Trigonal AgCu2Sn from first principles

The starting structure is that of Cu3Sn (Fm-3m), with 1/3 of the Cu replaced by Ag in one ordered arrangement.

How was it computed?
Structure relaxed by r2SCAN in the program VASP. Relaxed separately: PBEsol (VASP) and the machine-learned potential PET-MAD-S 1.6.

Computing times, on virtual CPUs of a shared Intel Xeon server
Method | k-points | One run
r2SCAN (VASP) | 10×10×10 | not given
r2SCAN (GPAW) | 10×10×10 | 10 min on 8 CPUs
PBEsol (VASP) | 10×10×10 | not given
LAK (VASP) | 10×10×10 | not given
PET-MAD-S 1.6 | n/a | under 1 s on 1 CPU
One run is the wall time to compute the 8-atom cell from scratch, at fixed geometry with those k-points, plus any analysis of its bands, orbitals and charges, which differs between methods.

A machine-learned potential finds that this structure, once disturbed, distorts and gains at least 37 meV per atom. The density of states is a broadened average over interpolated bands, and can be 20% or more from the value at the Fermi level itself. The k-mesh alone can make changes of about 3% in the density of states, so its trend here is hardly resolved.

Where are the atoms?
{"space_group": "R-3m (No. 166, hexagonal axes)", "abc_angstrom": [4.475, 4.475, 21.878], "angles": [90, 90, 120], "sites": [["Cu", "3a", 0, 0, 0], ["Cu", "3b", 0, 0, 0.5], ["Cu", "6c", 0, 0, 0.1192], ["Ag", "6c", 0, 0, 0.3725], ["Sn", "6c", 0, 0, 0.2404]]}

What is known of its stability?
At 0 K, PET-MAD-S 1.6 finds a vibration that is very soft or unstable. In r2SCAN it is unstable against its elements.

What does the calculation predict?
Method | Formation energy (eV/atom) | Volume per atom (Å³) | Density of states at E_F (states/eV per atom)
r2SCAN | 0.141 | 15.81 | 0.22
PBEsol | 0.078 | 15.46 | 0.23
PET-MAD-S 1.6 | 0.146 | 15.79 | n/a

It has no band gap in r2SCAN.